Relaxed structures: PbCd2SnS4

In PbCd2SnS4, every Cd atom was replaced by Zn or Hg. Each began in the structure of PbCd2SnS4, and the atoms and the lattice relaxed within its symmetry.

PbCd2SnS4 (Pmmm), unstable to distortion according to a learned potential, relaxed in PBEsol (GPAW):
{"group": "Pmmm", "cell": {"a": 3.96, "b": 5.599, "c": 7.942}, "sites": [["Cd", "2q", 0, 0, 0.2495], ["Pb", "1h", 0.5, 0.5, 0.5], ["S", "1b", 0.5, 0, 0], ["S", "1d", 0.5, 0, 0.5], ["S", "2r", 0, 0.5, 0.2413], ["Sn", "1f", 0.5, 0.5, 0]]}

PbCd2SnS4 (Pmmm), unstable to distortion according to a learned potential, relaxed in optPBE-vdW (VASP):
{"group": "Pmmm", "cell": {"a": 4.062, "b": 5.748, "c": 8.144}, "sites": [["Cd", "2q", 0, 0, 0.2494], ["Pb", "1h", 0.5, 0.5, 0.5], ["S", "1b", 0.5, 0, 0], ["S", "1d", 0.5, 0, 0.5], ["S", "2r", 0, 0.5, 0.2423], ["Sn", "1f", 0.5, 0.5, 0]]}

PbZn2SnS4 (Pmmm), unstable to distortion according to a learned potential, relaxed in PBEsol (GPAW):
{"group": "Pmmm", "cell": {"a": 3.854, "b": 5.449, "c": 7.751}, "sites": [["Pb", "1h", 0.5, 0.5, 0.5], ["S", "1b", 0.5, 0, 0], ["S", "1d", 0.5, 0, 0.5], ["S", "2r", 0, 0.5, 0.2405], ["Sn", "1f", 0.5, 0.5, 0], ["Zn", "2q", 0, 0, 0.2493]]}

PbZn2SnS4 (Pmmm), unstable to distortion according to a learned potential, relaxed in optPBE-vdW (VASP):
{"group": "Pmmm", "cell": {"a": 3.959, "b": 5.591, "c": 7.954}, "sites": [["Pb", "1h", 0.5, 0.5, 0.5], ["S", "1b", 0.5, 0, 0], ["S", "1d", 0.5, 0, 0.5], ["S", "2r", 0, 0.5, 0.2408], ["Sn", "1f", 0.5, 0.5, 0], ["Zn", "2q", 0, 0, 0.2498]]}

PbHg2SnS4 (Pmmm), unstable to distortion according to a learned potential, relaxed in PBEsol (GPAW):
{"group": "Pmmm", "cell": {"a": 3.971, "b": 5.625, "c": 7.989}, "sites": [["Hg", "2q", 0, 0, 0.2501], ["Pb", "1h", 0.5, 0.5, 0.5], ["S", "1b", 0.5, 0, 0], ["S", "1d", 0.5, 0, 0.5], ["S", "2r", 0, 0.5, 0.24], ["Sn", "1f", 0.5, 0.5, 0]]}

PbHg2SnS4 (Pmmm), unstable to distortion according to a learned potential, relaxed in optPBE-vdW (VASP):
{"group": "Pmmm", "cell": {"a": 4.082, "b": 5.77, "c": 8.199}, "sites": [["Hg", "2q", 0, 0, 0.2504], ["Pb", "1h", 0.5, 0.5, 0.5], ["S", "1b", 0.5, 0, 0], ["S", "1d", 0.5, 0, 0.5], ["S", "2r", 0, 0.5, 0.2404], ["Sn", "1f", 0.5, 0.5, 0]]}

PbZn2SnS4 (Pmmm), held on the lattice of PbCd2SnS4, relaxed in r2SCAN (VASP):
{"group": "Pmmm", "cell": {"a": 4.008, "b": 5.676, "c": 8.047}, "sites": [["Pb", "1h", 0.5, 0.5, 0.5], ["S", "1b", 0.5, 0, 0], ["S", "1d", 0.5, 0, 0.5], ["S", "2r", 0, 0.5, 0.2398], ["Sn", "1f", 0.5, 0.5, 0], ["Zn", "2q", 0, 0, 0.2477]]}

PbZn2SnS4 (Pmmm), held on the lattice of PbCd2SnS4, relaxed in PBEsol (GPAW):
{"group": "Pmmm", "cell": {"a": 3.96, "b": 5.599, "c": 7.942}, "sites": [["Pb", "1h", 0.5, 0.5, 0.5], ["S", "1b", 0.5, 0, 0], ["S", "1d", 0.5, 0, 0.5], ["S", "2r", 0, 0.5, 0.2406], ["Sn", "1f", 0.5, 0.5, 0], ["Zn", "2q", 0, 0, 0.2491]]}

PbZn2SnS4 (Pmmm), held on the lattice of PbCd2SnS4, relaxed in optPBE-vdW (VASP):
{"group": "Pmmm", "cell": {"a": 4.062, "b": 5.748, "c": 8.144}, "sites": [["Pb", "1h", 0.5, 0.5, 0.5], ["S", "1b", 0.5, 0, 0], ["S", "1d", 0.5, 0, 0.5], ["S", "2r", 0, 0.5, 0.241], ["Sn", "1f", 0.5, 0.5, 0], ["Zn", "2q", 0, 0, 0.2493]]}
